Tetragonal Ti2Rh5Co2Al5 from first principles

The starting structure is that of RhAl (Pm-3m), with 2/7 of the Rh replaced by Co and 2/7 of the Al replaced by Ti in one ordered arrangement.

PBEsol: plane-wave DFT, gave the structure
SevenNet-l3i5: machine-learned potential, relaxed for itself

Computing times, on virtual CPUs of a shared Intel Xeon (Granite Rapids) server
Method | k-points | One run
PBEsol | 11×11×2 | 2.6 min on 8 CPUs
SevenNet-l3i5 | n/a | 1 s on 1 CPU
One run is the wall time to compute the 14-atom cell from scratch, at fixed geometry with those k-points, plus any analysis of its bands, orbitals and charges, which differs between methods.

The density of states is a broadened average over interpolated bands, and can be 20% or more from the value at the Fermi level itself. The spins were started parallel, and another order may lie lower.

The crystal is tetragonal (P4mm). Its primitive cell in extended XYZ format, in Å:
14
Lattice="2.9435 0 0 0 2.9435 0 0 0 21.0515" pbc="T T T"
Al 0 0 0.007
Al 0 0 3.019
Al 0 0 5.749
Al 0 0 12.136
Al 0 0 18.059
Ti 0 0 8.938
Ti 0 0 15.273
Co 1.472 1.472 4.365
Co 1.472 1.472 16.627
Rh 1.472 1.472 1.495
Rh 1.472 1.472 7.27
Rh 1.472 1.472 10.644
Rh 1.472 1.472 13.697
Rh 1.472 1.472 19.556

Property | PBEsol | SevenNet-l3i5
Formation energy (eV/atom) | −0.871 | −0.897
Spin moment per atom (μB) | 0.02 | n/a
Volume per atom (Å³) | 13.03 | 13.48
Bulk modulus (GPa) | n/a | 202
Density of states within 0.4 eV of E_F (states/eV per atom) | 0.57 | n/a

It has no band gap in PBEsol, and the states at the Fermi level are mainly Ti d, Rh d and Co d.

At 0 K, SevenNet-l3i5 finds no imaginary vibration in a supercell of 56 atoms.